Monoclinic Pb5Se7 from first principles

This crystal was modelled from Sn5Se7 (C2/m) by replacing Sn by Pb.

Method
Structure relaxed by PBEsol in the program VASP. Also run on that structure: the hybrid HSE06 (VASP). Relaxed separately: the machine-learned potential PET-OMat-S.

Computing times, on virtual CPUs of a shared Intel Xeon server
Method | k-points | One run
PBEsol (VASP) | 8×8×3 | 3.3 min on 6 CPUs
HLE17 (VASP) | 8×8×3 | 15 min on 8 CPUs
HSE06 (VASP) | 8×8×4 | 2.9 h on 16 CPUs
PET-OMat-S | n/a | under 1 s on 1 CPU
One run is the wall time to compute the 12-atom cell from scratch, at fixed geometry with those k-points, plus any analysis of its bands, orbitals and charges, which differs between methods. HSE06 (VASP) takes its exact exchange from every second k-point along each axis.

A machine-learned potential finds that this structure, once disturbed, distorts and gains at least 72 meV per atom. Relaxed with PBEsol (GPAW) in place of PBEsol (VASP), this cell has proportions that differ by 2%, so its geometry is uncertain. HSE06 tends to make a metal's bands too wide and its moments too large, so a GGA is often nearer to measurement. The density of states is a broadened average over interpolated bands, and can be 20% or more from the value at the Fermi level itself.

Structure
data_Pb5Se7
_symmetry_space_group_name_H-M 'C2/m'
_symmetry_Int_Tables_number 12
_cell_length_a 12.47
_cell_length_b 4.113
_cell_length_c 13.339
_cell_angle_alpha 90
_cell_angle_beta 102.05
_cell_angle_gamma 90
loop_
_atom_site_label
_atom_site_fract_x
_atom_site_fract_y
_atom_site_fract_z
Se1 0 0.5 0.5
Se2 0.0145 0 0.7854
Se3 0.2458 0 0.6337
Se4 0.6689 0 0.0237
Pb1 0 0 0
Pb2 0.1189 0 0.4185
Pb3 0.3214 0 0.1995

Stability
At 0 K, PET-OMat-S finds it unstable, with imaginary vibration at the zone centre (down to 53i cm⁻¹).

Properties
Method | Formation energy (eV/atom) | Volume per atom (Å³) | Bulk modulus (GPa) | Density of states within 0.4 eV of E_F (states/eV per atom)
PBEsol | −0.273 | 27.88 | n/a | 0.49
HSE06 | n/a | n/a | n/a | 0.31
PET-OMat-S | −0.297 | 30.01 | 30 | n/a

It has no band gap in PBEsol, and the states at the Fermi level are mainly Se p. It has none in HSE06 either. r2SCAN in the program VASP has no result, as it relaxes the crystal to another structure. r2SCAN in the program GPAW has no result, as it relaxes the crystal to another structure.